Crystal record: Y6Zn2AlIn3 (I4mm)

Y6Zn2AlIn3 was built from Y3ZnAl2 (P4/mmm) by replacing 75% of the Al by In in an ordered pattern.

How was it computed?
r2SCAN: meta-GGA DFT, gave the structure
PBEsol: plane-wave DFT, relaxed for itself
PET-OMat-S: machine-learned potential, relaxed for itself

Computing times, on virtual CPUs of a shared AMD EPYC server
Method | k-points | One run
r2SCAN | 7×7×7 | 2.1 min on 1 CPU
PBEsol | 7×7×7 | 91 s on 1 CPU
PET-OMat-S | n/a | under 1 s on 1 CPU
One run is the wall time to compute the 12-atom cell from scratch, at fixed geometry with those k-points, plus any analysis of its bands, orbitals and charges, which differs between methods.

The density of states is a broadened average over interpolated bands, and can be 20% or more from the value at the Fermi level itself.

Where are the atoms?
data_Y6Zn2AlIn3
_symmetry_space_group_name_H-M 'I4mm'
_symmetry_Int_Tables_number 107
_cell_length_a 5.117
_cell_length_b 5.117
_cell_length_c 22.623
_cell_angle_alpha 90
_cell_angle_beta 90
_cell_angle_gamma 90
loop_
_atom_site_label
_atom_site_fract_x
_atom_site_fract_y
_atom_site_fract_z
In1 0 0 0.0888
Al1 0 0 0.5885
In2 0 0 0.4129
In3 0 0 0.9127
Zn1 0 0 0.2485
Zn2 0 0 0.7479
Y1 0 0.5 0.0029
Y2 0 0.5 0.1725
Y3 0 0.5 0.325

What is known of its stability?
At 0 K, r2SCAN finds no imaginary vibration at the zone centre. Its r2SCAN energy of mixing from Y3ZnAl2 and Y3ZnIn2 in the P4/mmm structure is +6 meV/atom.

What does the calculation predict?
Formation energy (eV/atom): r2SCAN gives −0.532, PBEsol gives −0.479, PET-OMat-S gives −0.460
Volume per atom (Å³): r2SCAN gives 24.68, PBEsol gives 23.80, PET-OMat-S gives 24.86
Bulk modulus (GPa): PBEsol gives 67, PET-OMat-S gives 59
Density of states within 0.4 eV of E_F (states/eV per atom): r2SCAN gives 0.53, PBEsol gives 0.61
Shear modulus (GPa): PBEsol gives 37, PET-OMat-S gives 29
Debye temperature from elasticity (K): PBEsol gives 286, PET-OMat-S gives 257

It has no band gap in r2SCAN, and the states at the Fermi level are mainly Y d.